Relaxed structures from a DFT study of Re on Mo's site in MoSe2 (P63/mmc)

They can include metastable forms and reference structures, such as a clean host or a free molecule. Learned potentials proposed many of the starting structures, and made any amorphous part.

A periodic cell (Mo17ReSe36, charge -1), relaxed in HSE06:
54
Lattice="9.916 0 0 4.958 8.5875 0 0 0 13.0926" pbc="T T T"
Se 4.968 0.983 1.641
Se 3.3 3.812 1.647
Se 6.646 3.815 1.647
Se 9.93 3.914 1.555
Se 4.971 6.637 1.628
Se 8.3 6.688 1.615
Se 11.56 6.694 1.615
Se 8.367 0.95 1.709
Se 1.568 0.953 1.709
Mo 3.296 1.909 3.274
Mo 6.636 1.909 3.272
Re 9.914 2.183 3.273
Mo 4.964 4.754 3.274
Mo 8.333 4.795 3.272
Mo 11.527 4.793 3.272
Mo 6.641 7.531 3.272
Mo 13.21 7.532 3.272
Mo 9.924 7.657 3.273
Se 8.367 0.948 4.836
Se 1.568 0.952 4.838
Se 4.97 0.983 4.905
Se 3.299 3.813 4.899
Se 6.647 3.815 4.898
Se 4.971 6.637 4.917
Se 8.3 6.688 4.93
Se 11.562 6.694 4.929
Se 9.931 3.916 4.99
Se 3.318 1.91 8.179
Se 6.625 1.909 8.179
Se 9.929 1.913 8.18
Se 4.971 4.769 8.181
Se 8.274 4.774 8.183
Se 11.584 4.775 8.182
Se 6.623 7.638 8.181
Se 9.929 7.638 8.182
Se 13.237 7.638 8.181
Mo 1.669 0.963 9.819
Mo 4.974 0.96 9.819
Mo 8.281 0.962 9.82
Mo 3.323 3.82 9.819
Mo 6.627 3.82 9.819
Mo 9.932 3.823 9.818
Mo 4.976 6.682 9.818
Mo 8.28 6.687 9.819
Mo 11.587 6.689 9.818
Se 3.318 1.91 11.459
Se 6.625 1.91 11.459
Se 9.93 1.913 11.458
Se 4.971 4.771 11.457
Se 8.275 4.774 11.454
Se 11.584 4.775 11.454
Se 6.623 7.637 11.455
Se 9.931 7.637 11.456
Se 13.237 7.636 11.455

A periodic cell (Mo17ReSe36, charge -1), relaxed in DD-RSH-CAM:
54
Lattice="9.916 0 0 4.958 8.5875 0 0 0 13.0926" pbc="T T T"
Se 4.968 0.987 1.639
Se 3.295 3.808 1.647
Se 6.65 3.812 1.647
Se 9.932 3.926 1.551
Se 4.971 6.622 1.621
Se 8.294 6.697 1.619
Se 11.565 6.705 1.618
Se 1.56 0.95 1.712
Se 8.376 0.946 1.714
Mo 3.293 1.905 3.274
Mo 6.64 1.905 3.272
Re 9.914 2.199 3.273
Mo 4.963 4.747 3.274
Mo 8.335 4.803 3.272
Mo 11.526 4.806 3.272
Mo 6.611 7.517 3.272
Mo 13.239 7.517 3.271
Mo 9.923 7.663 3.273
Se 1.56 0.949 4.835
Se 8.377 0.944 4.832
Se 4.97 0.987 4.907
Se 3.294 3.809 4.899
Se 6.651 3.812 4.898
Se 4.97 6.623 4.923
Se 8.294 6.697 4.926
Se 11.567 6.705 4.926
Se 9.933 3.928 4.994
Se 3.318 1.909 8.178
Se 6.624 1.908 8.178
Se 9.928 1.912 8.18
Se 4.971 4.768 8.18
Se 8.274 4.773 8.181
Se 11.583 4.774 8.181
Se 6.623 7.637 8.181
Se 9.928 7.638 8.182
Se 13.237 7.638 8.18
Mo 1.669 0.963 9.819
Mo 4.974 0.96 9.819
Mo 8.281 0.963 9.82
Mo 3.323 3.82 9.819
Mo 6.627 3.819 9.819
Mo 9.932 3.823 9.819
Mo 4.976 6.681 9.818
Mo 8.281 6.686 9.819
Mo 11.587 6.688 9.818
Se 3.318 1.91 11.46
Se 6.625 1.909 11.46
Se 9.929 1.913 11.459
Se 4.971 4.77 11.458
Se 8.275 4.773 11.456
Se 11.584 4.775 11.455
Se 6.623 7.637 11.456
Se 9.931 7.637 11.457
Se 13.237 7.636 11.456
